Monoclinic LaFe2GaSn2 from first principles

The starting structure is that of CaCo2Ga3 (Cmcm), with Co replaced by Fe, Ca replaced by La, and the Ga on one of its sites replaced by Sn.

Method
VASP relaxed the atoms and the lattice in PBE, with PBE PAW potentials (Fe_pv, Ga_d, Sn_d, La), a 520 eV cutoff, Gaussian smearing of 0.1 eV and 5×4×2 k-points along the computed cell's own vectors. The spins are collinear and spin–orbit coupling is left out, so no moment has an orbital part. An atom's moment is the part within a sphere round it, so the atoms' moments needn't add up to the cell's. In a test, such moments on V to Ni lay typically 0.2 to 0.4 μB from measured ordered moments. In a test, a search of spin orders like the one below ended with antiparallel spins for three in four known antiferromagnets, and with parallel ones for seven in eight ferromagnets.

Computing times, on virtual CPUs of a shared Intel Xeon server
Method | k-points | Work | Runs | Total CPU time
PBE (VASP) | 5×4×2 | 1 cell of 24 atoms, relaxed | 8 | 13 h
A total includes any relaxation, mostly from another method's geometry, and further runs for band edges, spin states, other properties or references, whose cells and meshes can differ.

The relaxed crystal lies within 0.1 Å of the higher symmetry Cmcm. In a test of crystals so near a higher symmetry, about one in twenty had stopped over 1 meV per atom short of its minimum. The PBE formation energy is against the pure elements, each relaxed by the same method, and has no fitted corrections. In a test on known compounds, such values lay typically 0.05 eV per atom from measured enthalpies, and over 0.18 in one case of ten. It doesn't show whether the crystal is stable against other compounds.

Results
Net spin moment of the 24-atom cell: PBE gives 0.00 μB
Formation energy: PBE gives −0.279 eV/atom
Volume: PBE gives 19.79 Å³ per atom

In PBE the state given has antiparallel spins that cancel, and no gap or one of under 0.1 eV. Its spins started with sizes of 3 μB on Fe. The cell was doubled to hold this order. The crystal was first relaxed from a start with parallel spins, and two other patterns of signs were then tried at that geometry. The lower lay 26 meV per atom of Fe below the first state, so it was relaxed in its turn and is the one given. The first had parallel spins, with a net moment of 10.00 μB for this cell. An order that wasn't tried may lie lower. The relaxation kept the symmetry of the atoms and their starting spins. Any distortions of under 0.02 Å were then averaged out. The crystal started in the space group Cmcm and ended in P21/m. That change may belong to this one state at 0 K, and need not be seen in a sample.

Structure
The crystal is monoclinic (P21/m). Its 24-atom cell in POSCAR format:
LaFe2GaSn2
1.0
0 0 5.4805
5.2242 -4.1275 0
10.4849 8.3013 0
Fe Ga Sn La
8 4 8 4
Direct
0.9979 0.8049 0.4012
0.5021 0.8049 0.4012
0.0021 0.1951 0.0988
0.4979 0.1951 0.0988
0.9979 0.8049 0.9012
0.5021 0.8049 0.9012
0.0021 0.1951 0.5988
0.4979 0.1951 0.5988
0.75 0.976 0.0125
0.25 0.024 0.4875
0.75 0.976 0.5125
0.25 0.024 0.9875
0.75 0.8902 0.231
0.25 0.465 0.4449
0.25 0.1098 0.269
0.75 0.535 0.0551
0.75 0.8902 0.731
0.25 0.465 0.9449
0.25 0.1098 0.769
0.75 0.535 0.5551
0.75 0.3469 0.327
0.25 0.6531 0.173
0.75 0.3469 0.827
0.25 0.6531 0.673

Spin moments in μB, in the same order of atoms:
PBE: 1.78 1.78 −1.78 −1.78 −1.78 −1.78 1.78 1.78 0.08 −0.08 −0.08 0.08 0.00 −0.07 0.00 0.07 0.00 0.07 0.00 −0.07 −0.03 0.03 0.03 −0.03